Relaxed structures: Cs2PdI6

In Cs2PdI6, every I atom was replaced by F, Cl or Br. Each began in the structure of Cs2PdI6, and the atoms and the lattice relaxed within its symmetry.

Cs2PdI6 (Fm-3m), relaxed in WC (ABINIT):
{"group": "Fm-3m", "cell": {"a": 11.182}, "sites": [["Cs", "8c", 0.25, 0.25, 0.25], ["I", "24e", 0, 0, 0.2415], ["Pd", "4a", 0, 0, 0]]}

Cs2PdI6 (Fm-3m), relaxed in r2SCAN (GPAW):
{"group": "Fm-3m", "cell": {"a": 11.535}, "sites": [["Cs", "8c", 0.25, 0.25, 0.25], ["I", "24e", 0, 0, 0.236], ["Pd", "4a", 0, 0, 0]]}

Cs2PdCl6 (Fm-3m), relaxed in PBEsol (VASP):
{"group": "Fm-3m", "cell": {"a": 10.17}, "sites": [["Cl", "24e", 0, 0, 0.2277], ["Cs", "8c", 0.25, 0.25, 0.25], ["Pd", "4a", 0, 0, 0]]}

Cs2PdBr6 (Fm-3m), relaxed in PBEsol (VASP):
{"group": "Fm-3m", "cell": {"a": 10.572}, "sites": [["Br", "24e", 0, 0, 0.2341], ["Cs", "8c", 0.25, 0.25, 0.25], ["Pd", "4a", 0, 0, 0]]}

Cs2PdBr6 (Fm-3m), relaxed in WC (ABINIT):
{"group": "Fm-3m", "cell": {"a": 10.602}, "sites": [["Br", "24e", 0, 0, 0.2338], ["Cs", "8c", 0.25, 0.25, 0.25], ["Pd", "4a", 0, 0, 0]]}

Cs2PdBr6 (Fm-3m), relaxed in r2SCAN (GPAW):
{"group": "Fm-3m", "cell": {"a": 10.767}, "sites": [["Br", "24e", 0, 0, 0.2323], ["Cs", "8c", 0.25, 0.25, 0.25], ["Pd", "4a", 0, 0, 0]]}

Cs2PdBr6 (Fm-3m), held on the lattice of Cs2PdI6, relaxed in PBEsol (VASP):
{"group": "Fm-3m", "cell": {"a": 11.179}, "sites": [["Br", "24e", 0, 0, 0.2215], ["Cs", "8c", 0.25, 0.25, 0.25], ["Pd", "4a", 0, 0, 0]]}
